Relaxed structures: CdZn3O4

In CdZn3O4, every Zn atom was replaced by Mg, Co or Cu. Each began in the structure of CdZn3O4, and the atoms and the lattice relaxed within its symmetry.

CdZn3O4 (Cm), relaxed in PBEsol (VASP):
{"group": "Cm", "cell": {"a": 10.719, "b": 6.643, "c": 7.856, "beta": 132.67}, "sites": [["Cd", "2a", 0.0759, 0, 0.17], ["Cd", "2a", 0.1748, 0, 0.8377], ["O", "2a", 0.3676, 0.5, 0.1607], ["O", "2a", 0.4174, 0, 0.1927], ["O", "2a", 0.4605, 0.5, 0.814], ["O", "2a", 0.4701, 0, 0.831], ["O", "4b", 0.1422, 0.2687, 0.654], ["O", "4b", 0.2392, 0.2619, 0.3451], ["Zn", "2a", 0.0941, 0.5, 0.1718], ["Zn", "2a", 0.1559, 0.5, 0.8249], ["Zn", "4b", 0.3314, 0.2516, 0.6634], ["Zn", "4b", 0.4185, 0.2468, 0.3361]]}

CdMg3O4 (Cm), relaxed in PBEsol (VASP):
{"group": "Cm", "cell": {"a": 10.518, "b": 6.717, "c": 7.833, "beta": 131.87}, "sites": [["Cd", "2a", 0.0813, 0, 0.1704], ["Cd", "2a", 0.1756, 0, 0.8372], ["Mg", "2a", 0.0949, 0.5, 0.1701], ["Mg", "2a", 0.1618, 0.5, 0.8269], ["Mg", "4b", 0.3331, 0.2496, 0.6645], ["Mg", "4b", 0.4192, 0.2478, 0.3349], ["O", "2a", 0.3672, 0.5, 0.1626], ["O", "2a", 0.4147, 0, 0.1923], ["O", "2a", 0.4548, 0.5, 0.812], ["O", "2a", 0.4705, 0, 0.8306], ["O", "4b", 0.1394, 0.2675, 0.6534], ["O", "4b", 0.2373, 0.2628, 0.3463]]}
